Crystal record: TbLaFeCo3 (R3m)

This crystal was modelled from TbLaCo4 (F-43m; itself made from TbCo2 by substitution) by replacing 25% of the Co by Fe in an ordered pattern.

How was it computed?
The DFT code relaxed the cell in PBEsol, with the DFT code's soft PAW datasets, plane waves to 420 eV, Gaussian smearing of 0.1 eV. A copy was also relaxed with the machine-learned potential PET-OMat-S.

Computing times, on virtual CPUs of a shared Intel Xeon (Granite Rapids) server
Method | k-points | One run
PBEsol | 10×10×10 | 89 s on 12 CPUs
PET-OMat-S | n/a | under 1 s on 1 CPU
One run is the wall time to compute the 6-atom cell from scratch, at fixed geometry with those k-points, plus any analysis of its bands, orbitals and charges, which differs between methods.

The density of states is a broadened average over interpolated bands, and can be 20% or more from the value at the Fermi level itself. PBEsol: Without U the 4f levels lie too near the Fermi level. Bulk TbLaFeCo3 was computed with parallel spins. At its relaxed geometry under PBEsol, the lower of two antiparallel starts ends about 15 meV per magnetic atom higher, and no other order was tried.

Where are the atoms?
data_TbLaFeCo3
_symmetry_space_group_name_H-M 'R3m'
_symmetry_Int_Tables_number 160
_cell_length_a 5.156
_cell_length_b 5.156
_cell_length_c 11.635
_cell_angle_alpha 90
_cell_angle_beta 90
_cell_angle_gamma 120
loop_
_atom_site_label
_atom_site_fract_x
_atom_site_fract_y
_atom_site_fract_z
Fe1 0 0 0.3739
Co1 0.1659 0.3317 0.2082
La1 0 0 0.7485
Tb1 0 0 0.003

What is known of its stability?
At 0 K, PET-OMat-S finds no imaginary vibration in a supercell of 48 atoms. Its PBEsol energy of mixing from TbLaCo4 and TbLaFe4 in the F-43m structure is −17 meV/atom.

What does the calculation predict?
Property | Method and value
Formation energy (eV/atom) | PBEsol gives −0.117, PET-OMat-S gives −0.074
Spin moment per atom (μB) | PBEsol gives 1.57
Volume per atom (Å³) | PBEsol gives 14.88, PET-OMat-S gives 16.16
Bulk modulus (GPa) | PET-OMat-S gives 90
Density of states within 0.4 eV of E_F (states/eV per atom) | PBEsol gives 1.89

It has no band gap in PBEsol, and the states at the Fermi level are mainly Tb f and Co d.